Relaxed structures: LaYO2

Hydrostatic pressure was applied to LaYO2. The atoms and the lattice relaxed at each pressure.

LaYO2 (R-3m), relaxed in GAM (VASP):
{"group": "R-3m", "cell": {"a": 3.903, "c": 19.486}, "sites": [["La", "3a", 0, 0, 0], ["O", "6c", 0, 0, 0.389], ["Y", "3b", 0, 0, 0.5]]}

LaYO2 (R-3m), relaxed in HSE06 (VASP):
{"group": "R-3m", "cell": {"a": 3.852, "c": 19.409}, "sites": [["La", "3a", 0, 0, 0], ["O", "6c", 0, 0, 0.3886], ["Y", "3b", 0, 0, 0.5]]}

LaYO2 (R-3m), relaxed in r2SCANh (VASP):
{"group": "R-3m", "cell": {"a": 3.851, "c": 19.471}, "sites": [["La", "3a", 0, 0, 0], ["O", "6c", 0, 0, 0.3886], ["Y", "3b", 0, 0, 0.5]]}

LaYO2 (R-3m), at 1.5 GPa, relaxed in r2SCAN (VASP):
{"group": "R-3m", "cell": {"a": 3.83, "c": 19.441}, "sites": [["La", "3a", 0, 0, 0], ["O", "6c", 0, 0, 0.3886], ["Y", "3b", 0, 0, 0.5]]}

LaYO2 (R-3m), at 1.5 GPa, relaxed in PBEsol (Quantum ESPRESSO):
{"group": "R-3m", "cell": {"a": 3.799, "c": 19.27}, "sites": [["La", "3a", 0, 0, 0], ["O", "6c", 0, 0, 0.3886], ["Y", "3b", 0, 0, 0.5]]}

LaYO2 (R-3m), at 1.5 GPa, relaxed in HSE06 (VASP):
{"group": "R-3m", "cell": {"a": 3.829, "c": 19.357}, "sites": [["La", "3a", 0, 0, 0], ["O", "6c", 0, 0, 0.3887], ["Y", "3b", 0, 0, 0.5]]}

LaYO2 (R-3m), at 1.5 GPa, relaxed in r2SCANh (VASP):
{"group": "R-3m", "cell": {"a": 3.828, "c": 19.419}, "sites": [["La", "3a", 0, 0, 0], ["O", "6c", 0, 0, 0.3886], ["Y", "3b", 0, 0, 0.5]]}

LaYO2 (R-3m), at 3 GPa, relaxed in r2SCAN (VASP):
{"group": "R-3m", "cell": {"a": 3.808, "c": 19.392}, "sites": [["La", "3a", 0, 0, 0], ["O", "6c", 0, 0, 0.3887], ["Y", "3b", 0, 0, 0.5]]}

LaYO2 (R-3m), at 3 GPa, relaxed in PBEsol (Quantum ESPRESSO):
{"group": "R-3m", "cell": {"a": 3.777, "c": 19.221}, "sites": [["La", "3a", 0, 0, 0], ["O", "6c", 0, 0, 0.3886], ["Y", "3b", 0, 0, 0.5]]}

LaYO2 (R-3m), at 3 GPa, relaxed in GAM (VASP):
{"group": "R-3m", "cell": {"a": 3.851, "c": 19.368}, "sites": [["La", "3a", 0, 0, 0], ["O", "6c", 0, 0, 0.389], ["Y", "3b", 0, 0, 0.5]]}

LaYO2 (R-3m), at 3 GPa, relaxed in HSE06 (VASP):
{"group": "R-3m", "cell": {"a": 3.808, "c": 19.311}, "sites": [["La", "3a", 0, 0, 0], ["O", "6c", 0, 0, 0.3887], ["Y", "3b", 0, 0, 0.5]]}

LaYO2 (R-3m), at 3 GPa, relaxed in r2SCANh (VASP):
{"group": "R-3m", "cell": {"a": 3.809, "c": 19.371}, "sites": [["La", "3a", 0, 0, 0], ["O", "6c", 0, 0, 0.3887], ["Y", "3b", 0, 0, 0.5]]}

LaYO2 (R-3m), at 4.5 GPa, relaxed in r2SCAN (VASP):
{"group": "R-3m", "cell": {"a": 3.787, "c": 19.347}, "sites": [["La", "3a", 0, 0, 0], ["O", "6c", 0, 0, 0.3887], ["Y", "3b", 0, 0, 0.5]]}

LaYO2 (R-3m), at 4.5 GPa, relaxed in PBEsol (Quantum ESPRESSO):
{"group": "R-3m", "cell": {"a": 3.757, "c": 19.176}, "sites": [["La", "3a", 0, 0, 0], ["O", "6c", 0, 0, 0.3887], ["Y", "3b", 0, 0, 0.5]]}

LaYO2 (R-3m), at 4.5 GPa, relaxed in GAM (VASP):
{"group": "R-3m", "cell": {"a": 3.828, "c": 19.316}, "sites": [["La", "3a", 0, 0, 0], ["O", "6c", 0, 0, 0.3891], ["Y", "3b", 0, 0, 0.5]]}

LaYO2 (R-3m), at 4.5 GPa, relaxed in HSE06 (VASP):
{"group": "R-3m", "cell": {"a": 3.789, "c": 19.27}, "sites": [["La", "3a", 0, 0, 0], ["O", "6c", 0, 0, 0.3888], ["Y", "3b", 0, 0, 0.5]]}

LaYO2 (R-3m), at 4.5 GPa, relaxed in r2SCANh (VASP):
{"group": "R-3m", "cell": {"a": 3.789, "c": 19.334}, "sites": [["La", "3a", 0, 0, 0], ["O", "6c", 0, 0, 0.3887], ["Y", "3b", 0, 0, 0.5]]}
